Relaxed structures from a DFT study of Sb on W's site in WO3 (P21/c)

They can include metastable forms and reference structures, such as a clean host or a free molecule. Learned potentials proposed many of the starting structures, and made any amorphous part.

A periodic cell (O48SbW15, charge -1), relaxed in r2SCAN:
64
Lattice="0 -10.3897 0 10.5708 0 0.0118 5.0934 -5.1948 7.7434" pbc="T T T"
O 3.992 -6.804 0.043
O 9.243 -6.814 0.046
O 3.99 -1.67 0.033
O 9.245 -1.656 0.041
O 2.393 -10.693 1.615
O 10.218 -10.166 1.645
O 7.679 -10.587 1.697
O 5.008 -10.175 1.678
W 6.533 -9.196 1.661
Sb 1.276 -9.127 1.726
O 2.41 -5.417 1.682
O 7.703 -5.351 1.735
O 5.03 -4.973 1.736
O 10.306 -4.98 1.69
W 1.266 -3.999 1.66
W 6.551 -3.899 1.729
W 3.845 -11.745 2.192
W 9.293 -11.721 2.199
O 2.842 -8.009 2.188
O 8.065 -7.989 2.193
O 5.492 -7.564 2.185
O 10.753 -7.533 2.193
W 3.974 -6.558 2.207
W 9.183 -6.566 2.212
O 2.798 -2.853 2.217
O 8.069 -2.75 2.202
O 5.434 -2.365 2.182
O 10.774 -2.396 2.189
O 11.793 -9.454 3.813
O 6.493 -9.428 3.824
O 11.777 -4.252 3.837
O 3.843 -11.324 3.903
O 9.223 -11.343 3.918
O 3.889 -6.168 3.924
O 9.159 -6.171 3.928
O 6.508 -4.185 3.914
O 4.865 -13.189 5.529
O 12.86 -12.789 5.543
O 7.61 -12.75 5.524
W 6.456 -9.008 5.533
W 11.74 -9.013 5.545
O 7.591 -7.603 5.538
W 11.739 -3.817 5.542
O 10.188 -13.226 5.572
O 4.907 -8.025 5.559
O 10.2 -8.038 5.551
O 12.868 -7.607 5.55
W 6.446 -14.141 5.658
O 7.967 -10.205 6.043
W 9.134 -11.612 6.072
W 14.42 -11.614 6.077
O 5.356 -10.601 6.057
O 10.654 -10.605 6.066
O 13.236 -10.211 6.058
W 9.13 -6.41 6.079
W 14.427 -6.412 6.083
O 5.349 -5.411 6.076
O 10.652 -5.421 6.066
O 7.974 -5.027 6.062
O 13.241 -5.022 6.055
O 6.424 -13.887 7.61
O 11.695 -13.971 7.691
O 6.423 -8.779 7.691
O 11.688 -8.771 7.725

A periodic cell (O48SbW15, charge +1), relaxed in r2SCAN:
64
Lattice="0 -10.3897 0 10.5708 0 0.0118 5.0934 -5.1948 7.7434" pbc="T T T"
O 9.26 -6.827 0.013
O 3.918 -6.773 0.133
O 9.169 -1.588 0.064
O 2.092 -9.313 0.327
O 2.204 -10.625 1.239
O 4.896 -10.087 1.64
W 6.48 -9.127 1.649
O 7.672 -5.357 1.62
W 1.208 -3.931 1.641
O 7.591 -10.546 1.71
O 2.404 -5.297 1.74
O 5.02 -4.918 1.729
O 10.257 -4.934 1.67
W 6.574 -3.916 1.664
O 10.154 -10.085 1.752
W 3.949 -11.714 2.139
Sb 11.77 -9.069 2.083
O 8.045 -7.957 2.137
O 10.784 -7.445 2.069
W 9.162 -6.535 2.141
O 2.67 -2.616 2.085
W 9.207 -11.66 2.24
O 5.449 -7.507 2.192
O 7.981 -2.733 2.165
O 10.659 -2.351 2.186
O 5.406 -2.344 2.219
W 3.932 -6.496 2.269
O 2.783 -7.926 2.451
O 6.439 -9.368 3.799
O 6.52 -4.244 3.811
O 11.746 -4.144 3.807
O 3.815 -11.312 3.857
O 11.833 -9.652 3.915
O 9.176 -6.209 3.856
O 9.098 -11.384 3.968
O 3.953 -6.042 3.97
O 12.88 -12.777 5.53
W 6.408 -8.976 5.515
O 10.253 -8.072 5.483
O 7.629 -7.65 5.548
O 12.89 -7.616 5.528
W 6.611 -4.008 5.534
W 11.692 -3.765 5.52
O 10.16 -13.188 5.592
O 4.9 -7.957 5.567
O 4.976 -13.273 5.662
W 11.902 -9.105 5.681
O 7.563 -12.886 5.751
O 8.005 -5.147 5.878
W 3.96 -11.783 6.019
O 5.325 -10.598 5.993
W 9.282 -6.584 6.01
O 10.668 -5.417 5.991
O 10.596 -10.591 6.149
O 7.89 -10.24 6.061
O 13.25 -10.234 6.091
W 14.396 -6.351 6.117
O 13.22 -4.986 6.052
W 9.087 -11.583 6.161
O 5.369 -5.371 6.2
O 11.65 -13.934 7.682
O 6.356 -8.768 7.666
O 11.669 -8.708 7.676
O 9.193 -6.868 7.736

A periodic cell (O48SbW15, charge +3), relaxed in r2SCAN:
64
Lattice="0 -10.3897 0 10.5708 0 0.0118 5.0934 -5.1948 7.7434" pbc="T T T"
O 9.204 -6.864 0.024
O 9.228 -1.607 0.049
O 3.922 -6.846 0.097
O 0.831 -7.861 0.769
O 2.478 -10.637 1.382
O 5.071 -10.22 1.616
W 6.577 -9.221 1.622
O 7.647 -5.316 1.585
O 10.352 -5.06 1.59
W 1.301 -4.049 1.626
W 6.445 -3.765 1.644
O 10.321 -10.209 1.723
O 5.059 -4.967 1.656
O 7.768 -10.583 1.775
O 2.478 -5.43 1.78
O 10.759 -7.57 2.045
Sb 1.389 -9.277 2.098
O 5.53 -7.582 2.079
W 8.979 -6.4 2.104
O 8.051 -2.788 2.136
O 10.757 -2.468 2.107
W 9.302 -11.769 2.228
W 3.823 -11.716 2.168
O 8.069 -7.963 2.183
W 4.02 -6.588 2.237
O 2.782 -2.799 2.193
O 5.439 -2.336 2.216
O 2.882 -8.045 2.418
O 6.51 -4.288 3.722
O 6.439 -9.409 3.785
O 9.126 -6.1 3.825
O 11.722 -4.237 3.794
O 3.763 -11.257 3.853
O 4.09 -6.159 3.942
O 9.255 -11.499 3.957
O 11.806 -9.667 3.971
O 10.268 -7.939 5.449
W 6.433 -3.859 5.398
O 4.981 -13.157 5.507
O 12.944 -12.86 5.473
W 6.512 -9.085 5.498
O 7.682 -7.691 5.48
O 12.973 -7.675 5.514
W 11.795 -3.884 5.506
O 5.012 -7.953 5.643
O 10.267 -13.187 5.653
O 7.634 -12.943 5.654
W 11.742 -8.956 5.66
O 7.87 -10.366 5.941
O 13.202 -5.124 5.936
O 5.259 -10.554 6.019
O 10.561 -5.357 6.026
W 9.184 -11.688 6.13
W 14.358 -11.617 6.074
W 9.091 -6.421 6.057
W 14.509 -6.441 6.1
O 7.835 -5.088 6.1
O 10.547 -10.519 6.186
O 13.15 -10.267 6.176
O 5.333 -5.256 6.217
O 11.813 -14.054 7.654
O 6.541 -8.869 7.666
O 11.626 -8.61 7.653
O 9.117 -6.906 7.73

A periodic cell (O48SbW15, atomic moments summing to 0.8 μB), relaxed in r2SCAN:
64
Lattice="0 -10.3897 0 10.5708 0 0.0118 5.0934 -5.1948 7.7434" pbc="T T T"
O 3.999 -6.796 0.023
O 3.964 -1.633 0.023
O 9.27 -1.626 0.022
O 9.192 -6.759 0.05
O 10.237 -10.165 1.65
W 1.255 -4.012 1.648
O 2.399 -10.654 1.656
O 7.683 -10.594 1.693
O 5.007 -10.175 1.689
W 6.531 -9.206 1.652
O 2.413 -5.412 1.676
O 7.674 -5.361 1.731
O 5.027 -4.963 1.702
O 10.285 -4.967 1.693
W 6.546 -3.867 1.673
Sb 1.264 -9.109 1.902
O 10.746 -7.502 2.121
O 8.071 -2.772 2.13
O 5.447 -2.359 2.106
W 3.834 -11.75 2.19
W 9.295 -11.718 2.177
O 2.86 -8.011 2.17
O 8.059 -7.987 2.189
O 5.5 -7.559 2.16
W 3.991 -6.545 2.182
W 9.14 -6.546 2.197
O 2.799 -2.848 2.192
O 10.77 -2.397 2.179
O 6.495 -9.417 3.821
O 6.479 -4.179 3.809
O 11.785 -4.242 3.832
O 3.884 -11.401 3.917
O 9.193 -11.38 3.901
O 11.779 -9.469 3.864
O 3.898 -6.173 3.902
O 9.147 -6.171 3.921
O 7.594 -12.772 5.506
O 12.874 -12.787 5.538
W 6.456 -9.003 5.528
O 4.891 -8.037 5.548
O 7.567 -7.577 5.545
W 6.482 -3.801 5.52
W 11.752 -3.812 5.536
O 10.188 -13.232 5.565
W 11.738 -8.986 5.605
O 10.177 -8.033 5.583
O 12.847 -7.583 5.56
O 4.918 -13.241 5.687
O 5.365 -10.615 6.045
O 10.667 -10.616 6.047
O 7.974 -10.207 6.017
O 13.258 -10.185 6.028
O 5.385 -5.419 6.035
O 13.259 -5.015 6.032
W 9.148 -11.609 6.052
W 14.417 -11.6 6.079
W 9.129 -6.409 6.068
W 14.45 -6.405 6.061
O 10.64 -5.422 6.054
O 7.959 -4.977 6.075
O 11.691 -13.988 7.682
O 6.501 -13.915 7.674
O 6.411 -8.789 7.68
O 11.69 -8.78 7.668

A periodic cell (O48SbW15, charge +2, atomic moments summing to 0.9 μB), relaxed in r2SCAN:
64
Lattice="0 -10.3897 0 10.5708 0 0.0118 5.0934 -5.1948 7.7434" pbc="T T T"
O 9.21 -6.851 0.033
O 9.245 -1.613 0.041
O 3.921 -6.854 0.09
O 0.816 -7.829 0.804
O 2.47 -10.667 1.37
O 5.056 -10.201 1.632
W 6.583 -9.229 1.631
O 7.595 -5.35 1.59
O 10.329 -5.047 1.601
W 1.287 -4.046 1.635
O 7.749 -10.607 1.74
O 10.318 -10.181 1.713
O 5.035 -4.946 1.67
W 6.441 -3.759 1.669
O 2.452 -5.442 1.755
O 10.799 -7.567 2.04
O 5.526 -7.572 2.091
W 8.948 -6.388 2.092
O 8.071 -2.816 2.126
O 10.776 -2.443 2.119
W 9.299 -11.772 2.21
W 3.83 -11.724 2.155
Sb 11.971 -9.331 2.154
O 8.107 -7.985 2.171
W 4.016 -6.588 2.213
O 2.81 -2.82 2.179
O 5.467 -2.311 2.221
O 2.862 -8.066 2.379
O 6.511 -4.276 3.72
O 3.764 -11.272 3.843
O 6.469 -9.41 3.786
O 9.126 -6.102 3.815
O 11.741 -4.233 3.797
O 9.231 -11.489 3.936
O 4.053 -6.17 3.92
O 11.81 -9.701 4.002
W 6.43 -3.849 5.404
O 4.94 -13.21 5.529
O 12.911 -12.823 5.484
W 6.529 -9.072 5.504
O 10.239 -7.982 5.462
O 7.651 -7.651 5.487
O 12.928 -7.645 5.521
W 11.801 -3.869 5.513
O 10.239 -13.21 5.642
O 7.586 -12.902 5.649
O 4.982 -7.979 5.624
W 11.735 -8.952 5.691
O 13.242 -5.087 5.945
O 5.293 -10.592 6.004
O 7.911 -10.318 5.952
W 9.099 -6.4 6.05
O 10.601 -5.393 6.012
W 9.19 -11.686 6.119
W 14.37 -11.602 6.073
W 14.519 -6.441 6.089
O 7.883 -5.048 6.098
O 10.58 -10.559 6.199
O 13.196 -10.234 6.178
O 5.373 -5.301 6.201
O 11.796 -14.045 7.663
O 6.51 -8.856 7.674
O 11.624 -8.619 7.669
O 9.13 -6.894 7.729

A periodic cell (O48SbW15, charge -2, atomic moments summing to 1 μB), relaxed in r2SCAN:
64
Lattice="0 -10.3897 0 10.5708 0 0.0118 5.0934 -5.1948 7.7434" pbc="T T T"
O 3.999 -1.669 0.046
O 4.008 -6.801 0.054
O 9.25 -6.819 0.054
O 9.256 -1.659 0.056
O 2.388 -10.68 1.606
O 7.673 -10.598 1.687
O 5.006 -10.166 1.682
O 10.216 -10.15 1.657
W 6.542 -9.193 1.667
Sb 1.275 -9.103 1.727
O 2.405 -5.415 1.674
O 7.69 -5.358 1.724
O 5.024 -4.961 1.743
O 10.296 -4.966 1.691
W 1.27 -3.998 1.665
W 6.554 -3.878 1.738
W 3.84 -11.728 2.187
W 9.3 -11.709 2.196
O 2.849 -8 2.182
O 8.071 -7.997 2.185
O 5.502 -7.558 2.197
O 10.751 -7.515 2.209
W 9.173 -6.55 2.206
W 3.989 -6.549 2.203
O 2.797 -2.843 2.208
O 8.076 -2.756 2.198
O 5.434 -2.355 2.196
O 10.775 -2.383 2.201
O 11.803 -9.454 3.795
O 6.502 -9.438 3.813
O 11.786 -4.259 3.822
O 3.821 -11.31 3.892
O 9.203 -11.336 3.91
O 3.878 -6.161 3.914
O 9.13 -6.154 3.915
O 6.522 -4.182 3.902
O 4.924 -13.136 5.521
W 6.457 -9.087 5.54
W 11.729 -9.08 5.545
O 10.247 -7.984 5.54
W 11.741 -3.893 5.546
O 10.248 -13.176 5.575
O 7.64 -12.767 5.556
O 12.889 -12.802 5.559
O 4.959 -7.98 5.563
O 7.613 -7.612 5.557
O 12.891 -7.617 5.566
W 6.431 -3.842 5.668
O 5.329 -10.571 6.032
O 10.633 -10.566 6.038
O 7.969 -10.197 6.048
O 10.619 -5.389 6.037
W 9.096 -11.682 6.064
W 14.377 -11.673 6.07
O 13.236 -10.198 6.064
W 9.089 -6.473 6.074
W 14.39 -6.487 6.077
O 5.312 -5.378 6.053
O 7.968 -5.026 6.07
O 13.238 -5.022 6.059
O 6.414 -13.869 7.619
O 11.697 -13.968 7.703
O 6.42 -8.774 7.702
O 11.683 -8.755 7.739

A periodic cell (O48SbW15, charge +2, atomic moments summing to 0.9 μB), relaxed in r2SCAN:
64
Lattice="0 -10.3897 0 10.5708 0 0.0118 5.0934 -5.1948 7.7434" pbc="T T T"
O 1.131 -8.844 0.058
O 3.824 -6.883 0.074
O 9.327 -6.814 0.096
O 3.954 -1.618 0.062
O 9.186 -1.633 0.06
O 10.704 -9.586 0.673
O 5.001 -4.988 1.538
O 2.438 -10.611 1.677
O 7.974 -10.457 1.733
O 5.15 -10.233 1.695
W 6.506 -9.044 1.685
O 7.713 -5.359 1.692
O 10.324 -4.939 1.715
W 6.498 -4 1.672
W 1.205 -3.836 1.678
O 2.401 -5.39 1.789
O 10.772 -2.212 2.016
O 5.51 -7.529 2.063
W 9.048 -11.854 2.241
W 3.913 -11.754 2.213
Sb 1.445 -9.07 2.192
O 8.109 -7.934 2.213
W 9.244 -6.543 2.236
W 3.873 -6.435 2.196
O 2.794 -2.815 2.203
O 5.458 -2.423 2.169
O 10.838 -7.541 2.333
O 2.996 -8.045 2.428
O 8.036 -2.885 2.373
O 6.514 -9.398 3.797
O 6.398 -4.324 3.761
O 11.715 -4.136 3.819
O 3.881 -11.367 3.918
O 9.224 -11.415 3.932
O 3.997 -6.093 3.899
O 9.146 -6.121 3.933
O 11.618 -9.691 3.967
W 6.39 -3.849 5.446
O 7.548 -12.871 5.53
W 6.511 -9.057 5.519
O 12.871 -7.684 5.486
O 7.597 -7.61 5.543
O 4.877 -13.243 5.567
O 12.893 -12.824 5.581
O 4.913 -8.036 5.596
O 10.191 -8.008 5.623
W 11.783 -3.853 5.551
O 10.198 -13.213 5.657
W 11.684 -9.002 5.709
O 5.326 -10.598 6.03
O 7.911 -10.28 5.984
O 13.194 -5.11 5.96
W 9.14 -11.695 6.116
W 14.405 -11.608 6.123
O 13.196 -10.259 6.126
W 14.453 -6.489 6.083
W 9.07 -6.373 6.11
O 5.331 -5.424 6.066
O 10.579 -5.382 6.069
O 7.866 -5.009 6.118
O 10.567 -10.596 6.242
O 11.765 -14.009 7.701
O 6.462 -8.813 7.695
O 11.753 -8.701 7.708

A periodic cell (O48SbW15, atomic moments summing to 0.8 μB), relaxed in r2SCAN:
64
Lattice="0 -10.3897 0 10.5708 0 0.0118 5.0934 -5.1948 7.7434" pbc="T T T"
O 3.927 -6.795 0.05
O 3.937 -1.625 0.05
O 9.196 -1.622 0.05
O 9.178 -6.774 0.073
O 2.385 -10.671 1.664
O 4.977 -10.167 1.693
O 10.226 -10.172 1.656
W 6.453 -9.131 1.68
O 2.402 -5.382 1.741
O 5.025 -4.965 1.705
O 10.284 -4.981 1.696
W 1.181 -3.926 1.682
W 6.535 -3.9 1.688
O 7.652 -10.556 1.756
O 7.686 -5.352 1.755
Sb 1.253 -9.132 1.894
O 5.456 -7.543 2.145
O 10.744 -7.526 2.133
O 5.431 -2.357 2.137
W 3.844 -11.758 2.219
W 9.19 -11.665 2.2
O 2.822 -8.009 2.241
O 8.045 -7.981 2.216
W 9.148 -6.563 2.218
W 3.882 -6.501 2.206
O 2.779 -2.835 2.227
O 8.041 -2.755 2.198
O 10.728 -2.386 2.163
O 6.442 -9.393 3.842
O 6.443 -4.194 3.844
O 3.876 -11.385 3.943
O 9.195 -11.345 3.927
O 11.733 -9.467 3.872
O 3.889 -6.152 3.928
O 9.16 -6.187 3.941
O 11.737 -4.22 3.851
O 7.575 -12.77 5.51
O 12.83 -7.588 5.546
O 10.165 -13.212 5.603
O 12.853 -12.781 5.559
W 6.433 -8.997 5.551
W 11.724 -8.99 5.607
O 4.869 -8.018 5.595
O 10.159 -8.029 5.613
O 7.554 -7.578 5.561
W 6.465 -3.797 5.554
W 11.727 -3.805 5.557
O 4.897 -13.222 5.699
O 7.934 -10.204 6.027
O 13.221 -10.19 6.048
O 13.215 -5.014 6.043
W 9.119 -11.604 6.084
W 14.397 -11.601 6.103
O 5.329 -10.594 6.087
O 10.626 -10.597 6.103
W 9.115 -6.416 6.091
W 14.42 -6.4 6.094
O 5.341 -5.401 6.093
O 10.611 -5.407 6.082
O 7.934 -4.99 6.069
O 11.674 -13.971 7.704
O 6.511 -13.938 7.685
O 6.401 -8.774 7.705
O 11.702 -8.761 7.699

A periodic cell (O120SbW39, charge -1), relaxed in r2SCAN:
160
Lattice="5.0934 -10.3897 7.7434 -10.3788 -5.1948 -7.7494 5.4774 -10.3897 -7.7316" pbc="T T T"
Sb -3.639 -14.327 -13.745
O -3.692 -14.625 -11.674
O -1.025 -16.575 -11.567
O -6.311 -11.368 -11.567
W 1.544 -14.193 -9.951
O 0.014 -18.395 -9.9
O -2.586 -17.999 -9.946
W -3.74 -14.204 -9.937
O -5.263 -13.21 -9.911
O 0.004 -13.204 -9.916
O -2.596 -12.808 -9.921
W -1.052 -21.989 -9.401
O -2.23 -20.589 -9.427
W -1.06 -16.799 -9.408
O -4.816 -15.799 -9.429
O 0.455 -15.798 -9.427
O -2.228 -15.4 -9.447
W -6.352 -11.601 -9.405
W -1.056 -11.6 -9.396
O -4.825 -10.61 -9.431
O 0.458 -10.601 -9.408
O -7.512 -10.207 -9.429
O -2.225 -10.213 -9.443
O 1.522 -19.156 -7.784
O 1.511 -13.958 -7.796
O -3.779 -8.768 -7.806
O -1.133 -22.399 -7.693
O -1.139 -17.189 -7.695
O -3.768 -13.988 -7.747
O -6.411 -12.027 -7.701
O -1.15 -12.009 -7.691
O 4.14 -12.038 -7.699
O -6.403 -6.852 -7.712
O -0.076 -20.566 -6.062
W 1.447 -19.573 -6.076
O 5.206 -15.383 -6.061
W 1.473 -14.327 -6.077
O -5.381 -10.178 -6.08
O -0.104 -10.152 -6.079
O 5.127 -10.192 -6.075
W 1.438 -9.186 -6.081
W -3.881 -9.137 -6.089
O -7.959 -5.483 -6.081
O -5.344 -5 -6.065
O 2.614 -20.973 -6.045
O -2.665 -15.753 -5.993
O 2.614 -15.757 -6.039
O -0.056 -15.364 -6.04
W -3.84 -14.368 -6.019
O 2.574 -10.582 -6.032
O -2.693 -10.545 -6.027
O 0.373 -23.129 -5.557
O -2.307 -18.349 -5.554
O 0.381 -17.971 -5.574
O 2.956 -13.148 -5.574
O 0.341 -12.757 -5.583
O 2.96 -7.973 -5.55
O -4.93 -7.579 -5.601
O 0.37 -7.569 -5.56
W -6.526 -6.571 -5.553
O 3.016 -23.59 -5.546
W -1.181 -22.16 -5.537
O 2.967 -18.371 -5.545
W -1.137 -16.95 -5.528
W 4.112 -16.964 -5.526
O -2.336 -13.142 -5.512
O -4.93 -12.766 -5.544
O 5.657 -12.801 -5.544
W -6.455 -11.767 -5.533
W -1.186 -11.743 -5.526
W 4.176 -11.735 -5.536
O -7.582 -8.055 -5.532
O -2.322 -7.964 -5.549
W -1.159 -6.58 -5.529
O 1.409 -19.816 -3.925
O 1.407 -14.589 -3.911
O 6.675 -14.636 -3.906
O -3.902 -9.407 -3.917
O 1.389 -9.408 -3.921
O -3.892 -4.224 -3.928
O 4.079 -21.761 -3.82
O -1.173 -16.567 -3.815
O 4.078 -16.56 -3.815
O -3.884 -14.579 -3.837
O 4.088 -11.385 -3.812
O -6.515 -11.328 -3.833
O -1.183 -11.322 -3.818
O -1.203 -6.159 -3.819
W 1.353 -19.395 -2.216
W 6.646 -19.386 -2.195
O -0.173 -18.41 -2.199
O 5.105 -18.399 -2.164
O -2.774 -17.996 -2.197
O 2.51 -17.999 -2.193
O 7.784 -17.982 -2.183
W 1.354 -14.196 -2.201
W 6.645 -14.207 -2.202
O -5.487 -13.165 -2.207
O -0.17 -13.191 -2.172
O 5.112 -13.206 -2.158
O -2.754 -12.756 -2.214
O 2.515 -12.8 -2.173
W -3.928 -8.995 -2.212
W 1.351 -9.007 -2.21
O -0.172 -7.998 -2.172
O -2.776 -7.596 -2.205
O 2.515 -7.611 -2.19
W 1.355 -3.8 -2.205
O -0.18 -2.815 -2.183
O -2.789 -2.41 -2.214
W -3.931 -14.146 -2.092
O 8.145 -20.593 -1.684
W -1.244 -16.792 -1.667
W 4.033 -16.8 -1.654
O -5.032 -15.802 -1.684
O 0.289 -15.801 -1.676
O 5.555 -15.801 -1.662
O -2.387 -15.406 -1.702
O 2.875 -15.4 -1.692
W -1.254 -11.592 -1.668
W 4.035 -11.607 -1.661
O -5.015 -10.591 -1.678
O 0.284 -10.593 -1.676
O -2.406 -10.184 -1.691
O 2.877 -10.204 -1.704
W -1.253 -6.399 -1.666
O 0.269 -5.4 -1.671
O -2.421 -5.006 -1.699
O -3.949 -13.923 -0.135
O 6.613 -19.152 -0.044
O 1.32 -13.961 -0.048
O 6.614 -13.948 -0.038
O -1.315 -12 0.041
O 1.328 -8.761 -0.043
O -1.333 -6.817 0.04
O 1.324 -3.563 -0.043
O 3.959 -17.21 0.054
O 3.971 -11.995 0.055
O 2.436 -15.756 1.689
O 7.712 -15.753 1.704
O 5.034 -15.368 1.686
W 1.247 -14.383 1.66
W 6.544 -14.351 1.671
O 2.413 -10.572 1.697
O -0.266 -10.176 1.686
O 5.016 -10.173 1.729
W 1.26 -9.164 1.666
O 2.393 -5.419 1.667
W 1.257 -3.996 1.661
O 2.781 -13.173 2.194
O 0.192 -12.764 2.169
O 5.464 -12.767 2.189
W -1.336 -11.767 2.198
W 3.925 -11.775 2.219
O 2.776 -7.985 2.207
O 0.169 -7.577 2.169
O 6.501 -14.61 3.832
O 1.205 -9.412 3.827
O 3.872 -11.367 3.926
W 3.844 -11.597 6.078

A periodic cell (O120SbW39, charge +1), relaxed in r2SCAN:
160
Lattice="5.0934 -10.3897 7.7434 -10.3788 -5.1948 -7.7494 5.4774 -10.3897 -7.7316" pbc="T T T"
Sb -3.721 -14.297 -13.396
O -1.049 -16.511 -11.637
O -6.311 -11.394 -11.553
O -3.688 -14.841 -11.544
O 0.055 -18.42 -9.955
W 1.59 -14.247 -9.953
O -2.56 -12.846 -9.951
O -2.541 -18.023 -9.947
O -5.23 -13.234 -9.913
O 0.047 -13.228 -9.909
W -3.716 -14.211 -9.811
O -2.197 -20.647 -9.481
O 0.489 -15.826 -9.457
W -1.01 -22.052 -9.379
W -1.031 -16.829 -9.428
O -2.191 -15.431 -9.394
W -0.986 -11.654 -9.377
W -6.347 -11.616 -9.399
O -4.811 -10.641 -9.431
O 0.5 -10.629 -9.352
O -2.201 -10.266 -9.407
O -7.507 -10.241 -9.427
O -4.811 -15.818 -9.321
O 1.546 -19.209 -7.786
O -3.718 -13.959 -7.801
O 1.551 -13.98 -7.793
O -3.761 -8.801 -7.781
O -1.17 -22.373 -7.661
O -1.068 -17.239 -7.721
O -1.107 -12.075 -7.68
O 4.155 -12.053 -7.671
O -6.4 -12.03 -7.692
O -6.337 -6.853 -7.737
O -8.126 -5.453 -6.419
W 1.472 -19.613 -6.078
O -0.029 -15.386 -6.062
W -3.811 -14.395 -6.075
W 1.517 -14.366 -6.079
O -2.664 -10.619 -6.064
W -3.796 -9.224 -6.075
W 1.442 -9.221 -6.055
O 2.63 -21.028 -6.023
O -0.066 -20.563 -6.039
O -2.65 -15.774 -6.039
O 2.646 -15.79 -6.047
O 5.244 -15.402 -6.042
O 2.569 -10.62 -6.016
O -5.339 -10.189 -6.032
O -0.104 -10.194 -6.029
O 5.086 -10.143 -6.039
O 0.406 -23.048 -5.618
O -2.279 -18.37 -5.593
O 3.007 -18.407 -5.552
O 0.43 -17.997 -5.582
W -1.082 -16.986 -5.568
O -4.891 -12.79 -5.622
O -2.312 -7.988 -5.556
O -7.633 -7.888 -5.624
W -6.377 -6.575 -5.604
W -1.247 -22.135 -5.532
W 4.139 -16.995 -5.521
O -2.31 -13.203 -5.533
O 2.972 -13.167 -5.546
O 0.379 -12.796 -5.546
O 5.653 -12.799 -5.545
W -6.422 -11.798 -5.527
W -1.138 -11.812 -5.495
W 4.177 -11.742 -5.499
O 2.976 -8.006 -5.521
O -4.909 -7.588 -5.537
O 0.379 -7.593 -5.545
W -1.139 -6.596 -5.532
O 3.009 -23.613 -5.278
O 1.463 -19.858 -3.912
O -1.121 -16.622 -3.854
O -3.94 -14.599 -3.938
O 1.424 -14.633 -3.919
O 6.711 -14.609 -3.919
O -3.836 -9.46 -3.921
O 1.402 -9.455 -3.899
O -3.876 -4.254 -3.931
O 4.149 -21.712 -3.77
O 4.09 -16.593 -3.811
O -6.409 -11.47 -3.799
O -1.223 -11.435 -3.782
O 4.123 -11.393 -3.777
O -1.197 -6.191 -3.824
W 1.434 -19.471 -2.203
W 6.669 -19.416 -2.18
O -0.133 -18.462 -2.2
O 5.144 -18.421 -2.153
O -2.736 -18.058 -2.203
O 2.547 -18.048 -2.179
O 7.85 -18.049 -2.176
W -3.871 -14.349 -2.215
W 1.386 -14.219 -2.215
W 6.691 -14.236 -2.205
O -0.156 -13.238 -2.151
O 2.544 -12.838 -2.196
W 1.382 -9.055 -2.187
W -3.898 -9.042 -2.214
O -0.145 -8.038 -2.158
O -2.735 -7.657 -2.187
O 2.542 -7.662 -2.177
W 1.365 -3.827 -2.214
O -0.163 -2.833 -2.181
O -2.744 -2.443 -2.214
O 5.155 -13.224 -2.136
O -2.762 -12.924 -2.026
O -2.374 -15.517 -1.873
O -5.37 -13.285 -1.942
O 8.179 -20.633 -1.662
W -1.15 -16.896 -1.715
W 4.06 -16.816 -1.652
O 0.315 -15.833 -1.688
O 5.577 -15.82 -1.682
O 2.886 -15.434 -1.687
O -4.998 -10.627 -1.667
O -2.416 -10.281 -1.677
O 2.876 -10.262 -1.678
W -1.215 -6.449 -1.661
O 0.29 -5.438 -1.691
O -2.399 -5.05 -1.706
O -4.977 -15.848 -1.618
W -1.236 -11.662 -1.6
W 4.068 -11.649 -1.629
O 0.266 -10.64 -1.645
O 1.32 -3.609 -0.057
O 6.621 -19.184 -0.015
O 1.36 -13.956 -0.042
O 6.643 -13.988 -0.041
O 1.331 -8.802 -0.03
O 3.992 -17.219 0.059
O -1.302 -12.055 0.115
O 3.954 -12.062 0.076
O -1.289 -6.839 0.05
O -3.177 -14.595 0.365
O -0.291 -15.349 1.623
O 2.42 -15.775 1.693
O 7.701 -15.773 1.741
O 5.036 -15.377 1.686
W 1.273 -14.375 1.656
W 6.527 -14.325 1.675
O 2.443 -10.583 1.721
O -0.248 -10.204 1.715
O 5.049 -10.197 1.663
W 1.255 -9.185 1.682
O 2.469 -5.356 1.734
W 1.269 -3.988 1.657
O 2.789 -13.185 2.229
O 0.195 -12.789 2.205
O 5.482 -12.771 2.175
W 3.92 -11.77 2.224
O 2.791 -7.988 2.197
O 0.206 -7.597 2.189
W -1.338 -11.799 2.27
O 6.507 -14.62 3.819
O 1.228 -9.448 3.847
O 3.931 -11.355 3.928
W 3.848 -11.645 6.108
